Relaxed structures: Sr2TaO4

A uniaxial stress strained Sr2TaO4 along [100]. Positive strain is tensile. Indices refer to the conventional cell of the ordered crystal (I4/mmm). The atoms and the rest of the lattice relaxed, so that the only stress is the imposed one.

Sr2TaO4 (I4/mmm), relaxed in MS-B86bl (VASP):
{"group": "I4/mmm", "cell": {"a": 4.049, "c": 12.74}, "sites": [["O", "4c", 0, 0.5, 0], ["O", "4e", 0, 0, 0.1617], ["Sr", "4e", 0, 0, 0.3543], ["Ta", "2a", 0, 0, 0]]}

Sr2TaO4 (I4/mmm), -1.5% uniaxial strain along [100], relaxed in r2SCAN (VASP):
{"group": "Immm", "cell": {"a": 3.963, "b": 4.031, "c": 12.709}, "sites": [["O", "2b", 0, 0.5, 0.5], ["O", "2d", 0, 0.5, 0], ["O", "4i", 0, 0, 0.1619], ["Sr", "4i", 0, 0, 0.3535], ["Ta", "2a", 0, 0, 0]]}

Sr2TaO4 (I4/mmm), -1.5% uniaxial strain along [100], relaxed in PBEsol (VASP):
{"group": "Immm", "cell": {"a": 3.95, "b": 4.015, "c": 12.613}, "sites": [["O", "2b", 0, 0.5, 0.5], ["O", "2d", 0, 0.5, 0], ["O", "4i", 0, 0, 0.1626], ["Sr", "4i", 0, 0, 0.3536], ["Ta", "2a", 0, 0, 0]]}

Sr2TaO4 (I4/mmm), -1.5% uniaxial strain along [100], relaxed in MS-B86bl (VASP):
{"group": "Immm", "cell": {"a": 3.989, "b": 4.057, "c": 12.795}, "sites": [["O", "2b", 0, 0.5, 0.5], ["O", "2d", 0, 0.5, 0], ["O", "4i", 0, 0, 0.1616], ["Sr", "4i", 0, 0, 0.3538], ["Ta", "2a", 0, 0, 0]]}

Sr2TaO4 (I4/mmm), +1.5% uniaxial strain along [100], relaxed in r2SCAN (VASP):
{"group": "Immm", "cell": {"a": 4.015, "b": 4.084, "c": 12.609}, "sites": [["O", "2b", 0, 0.5, 0.5], ["O", "2d", 0, 0.5, 0], ["O", "4i", 0, 0, 0.1622], ["Sr", "4i", 0, 0, 0.3544], ["Ta", "2a", 0, 0, 0]]}

Sr2TaO4 (I4/mmm), +1.5% uniaxial strain along [100], relaxed in PBEsol (VASP):
{"group": "Immm", "cell": {"a": 4.003, "b": 4.07, "c": 12.506}, "sites": [["O", "2b", 0, 0.5, 0.5], ["O", "2d", 0, 0.5, 0], ["O", "4i", 0, 0, 0.1628], ["Sr", "4i", 0, 0, 0.3548], ["Ta", "2a", 0, 0, 0]]}

Sr2TaO4 (I4/mmm), +1.5% uniaxial strain along [100], relaxed in MS-B86bl (VASP):
{"group": "Immm", "cell": {"a": 4.041, "b": 4.11, "c": 12.691}, "sites": [["O", "2b", 0, 0.5, 0.5], ["O", "2d", 0, 0.5, 0], ["O", "4i", 0, 0, 0.1618], ["Sr", "4i", 0, 0, 0.3547], ["Ta", "2a", 0, 0, 0]]}

Sr2TaO4 (I4/mmm), +3% uniaxial strain along [100], relaxed in r2SCAN (VASP):
{"group": "Immm", "cell": {"a": 4.007, "b": 4.145, "c": 12.563}, "sites": [["O", "2b", 0, 0.5, 0.5], ["O", "2d", 0, 0.5, 0], ["O", "4i", 0, 0, 0.1623], ["Sr", "4i", 0, 0, 0.3548], ["Ta", "2a", 0, 0, 0]]}

Sr2TaO4 (I4/mmm), +3% uniaxial strain along [100], relaxed in PBEsol (VASP):
{"group": "Immm", "cell": {"a": 3.996, "b": 4.13, "c": 12.462}, "sites": [["O", "2b", 0, 0.5, 0.5], ["O", "2d", 0, 0.5, 0], ["O", "4i", 0, 0, 0.163], ["Sr", "4i", 0, 0, 0.3552], ["Ta", "2a", 0, 0, 0]]}

Sr2TaO4 (I4/mmm), +3% uniaxial strain along [100], relaxed in MS-B86bl (VASP):
{"group": "Immm", "cell": {"a": 4.034, "b": 4.171, "c": 12.642}, "sites": [["O", "2b", 0, 0.5, 0.5], ["O", "2d", 0, 0.5, 0], ["O", "4i", 0, 0, 0.1619], ["Sr", "4i", 0, 0, 0.3551], ["Ta", "2a", 0, 0, 0]]}

Sr2TaO4 (I4/mmm), +3% uniaxial strain along [100], other dimensions held, relaxed in r2SCAN (VASP):
{"group": "Immm", "cell": {"a": 4.024, "b": 4.145, "c": 12.654}, "sites": [["O", "2b", 0, 0.5, 0.5], ["O", "2d", 0, 0.5, 0], ["O", "4i", 0, 0, 0.1616], ["Sr", "4i", 0, 0, 0.3547], ["Ta", "2a", 0, 0, 0]]}

Sr2TaO4 (I4/mmm), +3% uniaxial strain along [100], other dimensions held, relaxed in PBEsol (VASP):
{"group": "Immm", "cell": {"a": 4.01, "b": 4.13, "c": 12.552}, "sites": [["O", "2b", 0, 0.5, 0.5], ["O", "2d", 0, 0.5, 0], ["O", "4i", 0, 0, 0.1623], ["Sr", "4i", 0, 0, 0.355], ["Ta", "2a", 0, 0, 0]]}

Sr2TaO4 (I4/mmm), +3% uniaxial strain along [100], other dimensions held, relaxed in MS-B86bl (VASP):
{"group": "Immm", "cell": {"a": 4.05, "b": 4.171, "c": 12.74}, "sites": [["O", "2b", 0, 0.5, 0.5], ["O", "2d", 0, 0.5, 0], ["O", "4i", 0, 0, 0.1613], ["Sr", "4i", 0, 0, 0.355], ["Ta", "2a", 0, 0, 0]]}
